Relaxed structures: SiO2

A uniaxial stress strained SiO2 along [110]. Positive strain is tensile. The atoms and the rest of the lattice relaxed, so that the only stress is the imposed one.

SiO2 (P41212), -2% uniaxial strain along [110], relaxed in PBE (VASP):
{"group": "C222_1", "cell": {"a": 7.057, "b": 7.211, "c": 7.096}, "sites": [["O", "8c", 0.0691, 0.3308, 0.5736], ["O", "8c", 0.1709, 0.0712, 0.8233], ["Si", "4a", 0.2019, 0.5, 0.5], ["Si", "4b", 0, 0.2039, 0.75]]}

SiO2 (P41212), -1% uniaxial strain along [110], relaxed in PBE (VASP):
{"group": "C222_1", "cell": {"a": 7.129, "b": 7.207, "c": 7.104}, "sites": [["O", "8c", 0.0719, 0.3321, 0.5751], ["O", "8c", 0.1688, 0.073, 0.825], ["Si", "4a", 0.2043, 0.5, 0.5], ["Si", "4b", 0, 0.2053, 0.75]]}

SiO2 (P41212), +1% uniaxial strain along [110], relaxed in PBE (VASP):
{"group": "C222_1", "cell": {"a": 7.197, "b": 7.273, "c": 7.122}, "sites": [["O", "8c", 0.0768, 0.1645, 0.9214], ["O", "8c", 0.1652, 0.4222, 0.6715], ["Si", "4a", 0.2083, 0, 0], ["Si", "4b", 0, 0.2908, 0.75]]}

SiO2 (P41212), +2% uniaxial strain along [110], relaxed in PBE (VASP):
{"group": "C222_1", "cell": {"a": 7.196, "b": 7.345, "c": 7.134}, "sites": [["O", "8c", 0.0791, 0.1622, 0.9193], ["O", "8c", 0.1636, 0.4192, 0.6695], ["Si", "4a", 0.2101, 0, 0], ["Si", "4b", 0, 0.2883, 0.75]]}

SiO2 (P41212), +2% uniaxial strain along [110], other dimensions held, relaxed in PBE (VASP):
{"group": "C222_1", "cell": {"a": 7.201, "b": 7.345, "c": 7.111}, "sites": [["O", "8c", 0.0786, 0.1626, 0.9199], ["O", "8c", 0.1639, 0.4197, 0.6701], ["Si", "4a", 0.2097, 0, 0], ["Si", "4b", 0, 0.2888, 0.75]]}
